Relaxed structures: PbSnS2

Films of PbSnS2 with (100) faces were cut to different thicknesses. Each has the bulk's composition, and bare surfaces. Indices refer to the conventional cell of the ordered crystal (C2/m). On the cubic axes of the simpler crystal in which Sn and Pb aren't told apart, (100) is of the type {110}. The in-plane lattice was held at the bulk's, and all atoms relaxed.

PbSnS2 (C2/m), relaxed in PBEsol (VASP):
{"group": "C2/m", "cell": {"a": 13.019, "b": 5.824, "c": 8.254, "beta": 108.48}, "sites": [["Pb", "2c", 0, 0, 0.5], ["Pb", "4i", 0.168, 0.5, 0.3329], ["S", "2b", 0, 0.5, 0], ["S", "2d", 0, 0.5, 0.5], ["S", "4i", 0.1667, 0, 0.8413], ["S", "4i", 0.1668, 0, 0.3249], ["Sn", "2a", 0, 0, 0], ["Sn", "4i", 0.1657, 0.5, 0.835]]}

The (100) surface of PbSnS2 (C2/m), 8.2 Å film, relaxed in PBEsol (VASP):
16
Lattice="5.8236 0 0 0 8.2533 0 0 0 19.1734" pbc="T T F"
Pb 2.912 2.078 6.356
Sn 2.912 6.169 6.492
S 0 2.125 6.722
S 0 6.126 6.721
S 2.912 4.141 8.145
S 2.912 8.236 8.116
Sn 0 4.133 8.399
Pb 0 8.239 8.476
Pb 2.912 2.079 10.697
Sn 2.912 6.184 10.775
S 0 6.176 11.028
S 0 2.081 11.058
S 2.912 4.192 12.453
S 2.912 8.192 12.452
Sn 0 4.148 12.681
Pb 0 8.239 12.817

The (100) surface of PbSnS2 (C2/m), 14.4 Å film, relaxed in PBEsol (VASP):
28
Lattice="5.8236 0 0 0 8.2533 0 0 0 25.3468" pbc="T T F"
Pb 2.912 2.073 6.561
Sn 2.912 6.175 6.632
S 0 2.158 6.668
S 0 6.111 6.671
Sn 0 4.148 8.424
S 2.912 4.187 8.406
S 2.912 8.189 8.384
Pb 0 8.245 8.488
Pb 2.912 2.071 10.622
S 0 2.115 10.693
S 0 6.142 10.693
Sn 2.912 6.175 10.701
Pb 0 0 12.673
S 2.912 0 12.673
Sn 0 4.127 12.673
S 2.912 4.127 12.673
Sn 2.912 2.079 14.646
S 0 2.112 14.653
S 0 6.14 14.654
Pb 2.912 6.183 14.725
Pb 0 0.01 16.859
Sn 0 4.107 16.922
S 2.912 4.067 16.941
S 2.912 0.066 16.963
S 0 2.143 18.676
Sn 2.912 2.079 18.715
S 0 6.096 18.679
Pb 2.912 6.182 18.786

The (100) surface of PbSnS2 (C2/m), 20.6 Å film, relaxed in PBEsol (VASP):
40
Lattice="5.8236 0 0 0 8.2533 0 0 0 31.5202" pbc="T T F"
Pb 2.912 2.07 6.298
Sn 2.912 6.169 6.439
S 0 2.124 6.542
S 0 6.124 6.552
S 2.912 4.136 8.113
S 2.912 8.233 8.099
Sn 0 4.128 8.25
Pb 0 8.24 8.34
Pb 2.912 2.074 10.525
Sn 2.912 6.179 10.609
S 0 2.087 10.745
S 0 6.17 10.75
S 2.912 4.191 12.386
S 2.912 8.181 12.372
Sn 0 4.138 12.501
Pb 0 0.003 12.619
Pb 2.912 6.178 14.712
Sn 2.912 2.082 14.813
S 0 2.14 14.929
S 0 6.109 14.923
S 2.912 0.082 16.597
S 2.912 4.051 16.591
Sn 0 4.109 16.708
Pb 0 0.013 16.808
Pb 2.912 6.188 18.901
Sn 2.912 2.053 19.019
S 0 2 19.134
S 0 6.264 19.148
S 2.912 0.021 20.77
S 2.912 4.104 20.775
Sn 0 0.012 20.911
Pb 0 4.117 20.995
Pb 2.912 6.205 23.18
Sn 2.912 2.063 23.27
S 0 2.055 23.407
S 0 6.212 23.421
S 2.912 0.067 24.968
S 2.912 4.067 24.978
Sn 0 0.022 25.081
Pb 0 4.121 25.222
